Orthorhombic ZrMo2B4 from first principles

The starting structure is a calculated one from the Alexandria database (agm005968378).

How was it computed?
The geometry is from r2SCAN (our DFT code, 500 eV cutoff) under symmetry constraints. Values from PBEsol (our DFT code) and the machine-learned potential SevenNet-0 follow a separate relaxation.

Computing times, on virtual CPUs of a shared AMD EPYC server
Method | k-points | One run
r2SCAN (our DFT code) | 12×12×12 | 55 s on 1 CPU
r2SCAN (VASP) | 12×12×12 | not given
PBEsol (our DFT code) | 12×12×12 | 42 s on 1 CPU
mBEEF (VASP) | 12×12×12 | not given
r2SCAN+D3(BJ)-ATM (our DFT code) | 12×12×12 | 44 s on 1 CPU
HSE06 (our DFT code) | 11×11×11 | 33 s on 8 CPUs
SevenNet-0 | n/a | under 1 s on 1 CPU
One run is the wall time to compute the 7-atom cell from scratch, at fixed geometry with those k-points, plus any analysis of its bands, orbitals and charges, which differs between methods.

The density of states is a broadened average over interpolated bands, and can be 20% or more from the value at the Fermi level itself.

Where are the atoms?
The crystal is orthorhombic (Immm). Its primitive cell in extended XYZ format, in Å:
7
Lattice="-3.1305 0 0 0 -3.2907 0 -1.5652 -1.6454 6.9658" pbc="T T T"
B -3.13 -3.291 6.002
B -1.565 -1.645 0.964
B -1.565 -3.291 5.062
B -3.13 -1.645 1.904
Zr 0 0 0
Mo -1.565 -3.291 2.62
Mo -3.13 -1.645 4.346

What does the calculation predict?
Property | r2SCAN | PBEsol | SevenNet-0
Formation energy (eV/atom) | −0.683 | −0.722 | −0.761
Volume per atom (Å³) | 10.25 | 10.09 | 10.28
Bulk modulus (GPa) | n/a | 294 | 261
Density of states at E_F (states/eV per atom) | 0.34 | 0.36 | n/a
Shear modulus (GPa) | n/a | 211 | 78
Debye temperature from elasticity (K) | n/a | 798 | 498
Highest phonon at Γ (cm⁻¹) | n/a | 728 | 615

It has no band gap in r2SCAN, and the states at the Fermi level are mainly Mo d. It has none in HSE06 either.

What is known of its stability?
At 0 K, PBEsol finds no imaginary vibration at the zone centre.